Relaxed structures: BaMgS2O8

In BaMgS2O8, every Mg atom was replaced by Ca, Zn or Cd. Each began in the structure of BaMgS2O8, and the atoms and the lattice relaxed within its symmetry.

BaMgS2O8 (R-3), relaxed in SCAN+rVV10 (VASP):
{"group": "R-3", "cell": {"a": 4.869, "c": 21.566}, "sites": [["Ba", "3a", 0, 0, 0], ["Mg", "3b", 0, 0, 0.5], ["O", "6c", 0, 0, 0.3123], ["O", "18f", 0.0244, 0.7255, 0.2229], ["S", "6c", 0, 0, 0.2436]]}

BaMgS2O8 (R-3), relaxed in r2SCAN+D4 (our DFT code):
{"group": "R-3", "cell": {"a": 4.885, "c": 21.798}, "sites": [["Ba", "3a", 0, 0, 0], ["Mg", "3b", 0, 0, 0.5], ["O", "6c", 0, 0, 0.3116], ["O", "18f", 0.0233, 0.7244, 0.2229], ["S", "6c", 0, 0, 0.2434]]}

BaCaS2O8 (R-3), relaxed in PBEsol (our DFT code):
{"group": "R-3", "cell": {"a": 5.029, "c": 22.56}, "sites": [["Ba", "3a", 0, 0, 0], ["Ca", "3b", 0, 0, 0.5], ["O", "6c", 0, 0, 0.3171], ["O", "18f", 0.0122, 0.7256, 0.77], ["S", "6c", 0, 0, 0.251]]}

BaCaS2O8 (R-3), relaxed in SCAN+rVV10 (VASP):
{"group": "R-3", "cell": {"a": 5.017, "c": 22.406}, "sites": [["Ba", "3a", 0, 0, 0], ["Ca", "3b", 0, 0, 0.5], ["O", "6c", 0, 0, 0.3167], ["O", "18f", 0.0156, 0.7298, 0.7702], ["S", "6c", 0, 0, 0.2508]]}

BaCaS2O8 (R-3), relaxed in r2SCAN+D4 (our DFT code):
{"group": "R-3", "cell": {"a": 5.033, "c": 22.484}, "sites": [["Ba", "3a", 0, 0, 0], ["Ca", "3b", 0, 0, 0.5], ["O", "6c", 0, 0, 0.3167], ["O", "18f", 0.0127, 0.7279, 0.7702], ["S", "6c", 0, 0, 0.2508]]}

BaZnS2O8 (R-3), relaxed in PBEsol (our DFT code):
{"group": "R-3", "cell": {"a": 4.866, "c": 22.003}, "sites": [["Ba", "3a", 0, 0, 0], ["O", "6c", 0, 0, 0.3114], ["O", "18f", 0.0151, 0.7161, 0.2232], ["S", "6c", 0, 0, 0.2434], ["Zn", "3b", 0, 0, 0.5]]}

BaZnS2O8 (R-3), relaxed in SCAN+rVV10 (VASP):
{"group": "R-3", "cell": {"a": 4.856, "c": 21.698}, "sites": [["Ba", "3a", 0, 0, 0], ["O", "6c", 0, 0, 0.3119], ["O", "18f", 0.0159, 0.7191, 0.2232], ["S", "6c", 0, 0, 0.2437], ["Zn", "3b", 0, 0, 0.5]]}

BaZnS2O8 (R-3), relaxed in r2SCAN+D4 (our DFT code):
{"group": "R-3", "cell": {"a": 4.869, "c": 21.904}, "sites": [["Ba", "3a", 0, 0, 0], ["O", "6c", 0, 0, 0.3112], ["O", "18f", 0.0159, 0.7186, 0.223], ["S", "6c", 0, 0, 0.2433], ["Zn", "3b", 0, 0, 0.5]]}

BaCdS2O8 (R-3), relaxed in SCAN+rVV10 (VASP):
{"group": "R-3", "cell": {"a": 4.982, "c": 22.056}, "sites": [["Ba", "3a", 0, 0, 0], ["Cd", "3b", 0, 0, 0.5], ["O", "6c", 0, 0, 0.3164], ["O", "18f", 0.0111, 0.2865, 0.7715], ["S", "6c", 0, 0, 0.2494]]}

BaCdS2O8 (R-3), relaxed in r2SCAN+D4 (our DFT code):
{"group": "R-3", "cell": {"a": 4.987, "c": 22.328}, "sites": [["Ba", "3a", 0, 0, 0], ["Cd", "3b", 0, 0, 0.5], ["O", "6c", 0, 0, 0.3152], ["O", "18f", 0.01, 0.2871, 0.7719], ["S", "6c", 0, 0, 0.2487]]}

BaCdS2O8 (R-3), held on the lattice of BaMgS2O8, relaxed in r2SCAN (our DFT code):
{"group": "R-3", "cell": {"a": 4.903, "c": 21.964}, "sites": [["Ba", "3a", 0, 0, 0], ["Cd", "3b", 0, 0, 0.5], ["O", "6c", 0, 0, 0.3167], ["O", "18f", 0.0175, 0.7229, 0.7717], ["S", "6c", 0, 0, 0.2493]]}

BaCdS2O8 (R-3), held on the lattice of BaMgS2O8, relaxed in PBEsol (our DFT code):
{"group": "R-3", "cell": {"a": 4.887, "c": 21.917}, "sites": [["Ba", "3a", 0, 0, 0], ["Cd", "3b", 0, 0, 0.5], ["O", "6c", 0, 0, 0.3175], ["O", "18f", 0.0187, 0.2979, 0.7715], ["S", "6c", 0, 0, 0.2496]]}

BaCdS2O8 (R-3), held on the lattice of BaMgS2O8, relaxed in SCAN+rVV10 (VASP):
{"group": "R-3", "cell": {"a": 4.869, "c": 21.567}, "sites": [["Ba", "3a", 0, 0, 0], ["Cd", "3b", 0, 0, 0.5], ["O", "6c", 0, 0, 0.318], ["O", "18f", 0.022, 0.7251, 0.7717], ["S", "6c", 0, 0, 0.2496]]}

BaCdS2O8 (R-3), held on the lattice of BaMgS2O8, relaxed in r2SCAN+D4 (our DFT code):
{"group": "R-3", "cell": {"a": 4.885, "c": 21.798}, "sites": [["Ba", "3a", 0, 0, 0], ["Cd", "3b", 0, 0, 0.5], ["O", "6c", 0, 0, 0.3174], ["O", "18f", 0.0195, 0.2963, 0.7717], ["S", "6c", 0, 0, 0.2494]]}
